Hexagonal NbMoSiC from first principles

NbMoSiC was modelled from NbMoAlC (P-6m2; itself made from Nb2AlC by substitution) by replacing Al by Si.

We optimised the atoms and lattice with plane-wave PBEsol, keeping the symmetry. For comparison we relaxed it with the machine-learned potential SevenNet-0 and r2SCAN.

Computing times, on virtual CPUs of a shared Intel Xeon (Granite Rapids) server
Method | k-points | One run
PBEsol | 15×15×3 | 47 s on 1 CPU
r2SCAN | 15×15×3 | 50 s on 1 CPU
SevenNet-0 | n/a | under 1 s on 1 CPU
One run is the wall time to compute the 8-atom cell from scratch, at fixed geometry with those k-points, plus any analysis of its bands, orbitals and charges, which differs between methods.

The formation energy's elemental references include diamond-cubic C. The resistivity is only the part that phonons cause in a perfect, ordered crystal, by the Boltzmann equation with harmonic phonons and no thermal expansion. In tests, half of 39 compounds measured 1.2 to 2 times PBEsol's, in part from their defects. A third measured more, carbides often several times as much, and a few somewhat less. The mean over directions is the inverse of the mean conductivity, and is near a polycrystal's value.

The crystal is hexagonal (P-6m2). Its primitive cell in POSCAR format:
NbMoSiC
1.0
3.1546 0 0
-1.5773 2.732 0
0 0 12.153
C Si Nb Mo
2 2 2 2
Direct
0 0 0.7432
0 0 0.2568
0.3333 0.6667 0.5
0.6667 0.3333 0
0.3333 0.6667 0.8419
0.3333 0.6667 0.1581
0.6667 0.3333 0.3485
0.6667 0.3333 0.6515

Property | PBEsol | SevenNet-0 | r2SCAN
Formation energy (eV/atom) | −0.436 | −0.466 | −0.394
Volume per atom (Å³) | 13.09 | 13.56 | 13.33
Resistivity from phonons at 300 K (mean over directions), in μΩ cm | 38.3 | n/a | n/a
Bulk modulus (GPa) | 234 | 233 | 232

It has no band gap in PBEsol, and the states at the Fermi level are mainly Mo d and Nb d.

At 0 K, PBEsol finds no imaginary vibration in a supercell of 144 atoms, though SevenNet-0 finds it unstable, with imaginary vibration in a supercell of 32 atoms (down to 150i cm⁻¹).